Relaxed structures: Ba3Pd2Zn2

In Ba3Pd2Zn2, every Zn atom was replaced by Ag or Cd. Each began in the structure of Ba3Pd2Zn2, and the atoms and the lattice relaxed within its symmetry.

Ba3Pd2Zn2 (Immm), relaxed in PBEsol (VASP):
{"group": "Immm", "cell": {"a": 4.389, "b": 4.551, "c": 19.874}, "sites": [["Ba", "2a", 0, 0, 0], ["Ba", "4j", 0, 0.5, 0.3148], ["Pd", "4j", 0, 0.5, 0.135], ["Zn", "4i", 0, 0, 0.434]]}

Ba3Pd2Ag2 (Immm), relaxed in PBEsol (VASP):
{"group": "Immm", "cell": {"a": 4.48, "b": 4.595, "c": 19.603}, "sites": [["Ag", "4i", 0, 0, 0.4313], ["Ba", "2a", 0, 0, 0], ["Ba", "4j", 0, 0.5, 0.1885], ["Pd", "4j", 0, 0.5, 0.3549]]}

Ba3Pd2Cd2 (Immm), relaxed in PBEsol (VASP):
{"group": "Immm", "cell": {"a": 4.489, "b": 4.609, "c": 20.788}, "sites": [["Ba", "2a", 0, 0, 0], ["Ba", "4j", 0, 0.5, 0.3107], ["Cd", "4i", 0, 0, 0.4298], ["Pd", "4j", 0, 0.5, 0.1475]]}

Ba3Pd2Cd2 (Immm), held on the lattice of Ba3Pd2Zn2, relaxed in r2SCAN (VASP):
{"group": "Immm", "cell": {"a": 4.467, "b": 4.639, "c": 20.298}, "sites": [["Ba", "2a", 0, 0, 0], ["Ba", "4j", 0, 0.5, 0.3094], ["Cd", "4i", 0, 0, 0.4295], ["Pd", "4j", 0, 0.5, 0.149]]}

Ba3Pd2Cd2 (Immm), held on the lattice of Ba3Pd2Zn2, relaxed in PBEsol (VASP):
{"group": "Immm", "cell": {"a": 4.389, "b": 4.551, "c": 19.873}, "sites": [["Ba", "2a", 0, 0, 0], ["Ba", "4j", 0, 0.5, 0.3087], ["Cd", "4i", 0, 0, 0.4294], ["Pd", "4j", 0, 0.5, 0.1508]]}
